Relaxed structures: CrIr

Films of CrIr with (100) faces were cut to different thicknesses. Each has the bulk's composition, and bare surfaces. Indices refer to the conventional cell of the ordered crystal (Pmma). On the hexagonal axes of the simpler crystal in which Cr and Ir aren't told apart, (100) is of the type {0001}. The in-plane lattice was held at the bulk's, and all atoms relaxed.

The (100) surface of CrIr (Pmma), 6.3 Å film, spin-polarized, relaxed in PBEsol (our DFT code):
6
Lattice="2.6601 0 0 0 4.5651 0 0 0 17.1688" pbc="T T F"
Ir 1.33 1.454 6.544
Cr 0 3.819 6.598
Cr 0 0.75 8.584
Ir 1.33 3.106 8.584
Ir 1.33 1.454 10.625
Cr 0 3.819 10.571

The (100) surface of CrIr (Pmma), 8.3 Å film, relaxed in PBEsol (our DFT code):
8
Lattice="2.6601 0 0 0 4.5651 0 0 0 19.2532" pbc="T T F"
Ir 1.33 1.48 6.529
Cr 0 3.842 6.621
Cr 0 0.742 8.494
Ir 1.33 3.142 8.598
Ir 1.33 1.423 10.656
Cr 0 3.823 10.759
Cr 0 0.723 12.632
Ir 1.33 3.086 12.724

The (100) surface of CrIr (Pmma), 8.3 Å film, relaxed in r2SCAN (VASP):
8
Lattice="2.6744 0 0 0 4.5914 0 0 0 19.2532" pbc="T T F"
Ir 1.337 1.493 6.513
Cr 0 3.872 6.625
Cr 0 0.741 8.477
Ir 1.337 3.167 8.597
Ir 1.337 1.424 10.656
Cr 0 3.851 10.776
Cr 0 0.719 12.629
Ir 1.337 3.098 12.741

The (100) surface of CrIr (Pmma), 10.4 Å film, relaxed in PBEsol (our DFT code):
10
Lattice="2.6601 0 0 0 4.5651 0 0 0 21.3376" pbc="T T F"
Ir 1.33 1.455 6.535
Cr 0 3.827 6.619
Cr 0 0.742 8.535
Ir 1.33 3.112 8.588
Ir 1.33 1.432 10.669
Cr 0 3.827 10.669
Ir 1.33 3.112 12.75
Cr 0 0.742 12.802
Cr 0 3.827 14.719
Ir 1.33 1.455 14.802

The (100) surface of CrIr (Pmma), 10.4 Å film, relaxed in r2SCAN (VASP):
10
Lattice="2.6744 0 0 0 4.5914 0 0 0 21.3376" pbc="T T F"
Ir 1.337 1.467 6.517
Cr 0 3.86 6.627
Cr 0 0.735 8.524
Ir 1.337 3.129 8.585
Ir 1.337 1.43 10.669
Cr 0 3.856 10.669
Cr 0 0.735 12.814
Ir 1.337 3.129 12.753
Cr 0 3.86 14.711
Ir 1.337 1.467 14.821

The (100) surface of CrIr (Pmma), 12.5 Å film, relaxed in PBEsol (our DFT code):
12
Lattice="2.6601 0 0 0 4.5651 0 0 0 23.422" pbc="T T F"
Ir 1.33 1.511 6.529
Cr 0 3.872 6.622
Cr 0 0.778 8.504
Ir 1.33 3.17 8.592
Ir 1.33 1.462 10.645
Cr 0 3.838 10.735
Cr 0 0.727 12.687
Ir 1.33 3.103 12.777
Ir 1.33 1.395 14.83
Cr 0 3.787 14.918
Cr 0 0.693 16.8
Ir 1.33 3.054 16.893

The (100) surface of CrIr (Pmma), 12.5 Å film, relaxed in r2SCAN (VASP):
12
Lattice="2.6744 0 0 0 4.5914 0 0 0 23.422" pbc="T T F"
Ir 1.337 1.532 6.508
Cr 0 3.912 6.622
Cr 0 0.784 8.481
Ir 1.337 3.203 8.588
Ir 1.337 1.468 10.636
Cr 0 3.87 10.749
Cr 0 0.722 12.673
Ir 1.337 3.123 12.786
Ir 1.337 1.388 14.834
Cr 0 3.807 14.941
Cr 0 0.679 16.8
Ir 1.337 3.059 16.914
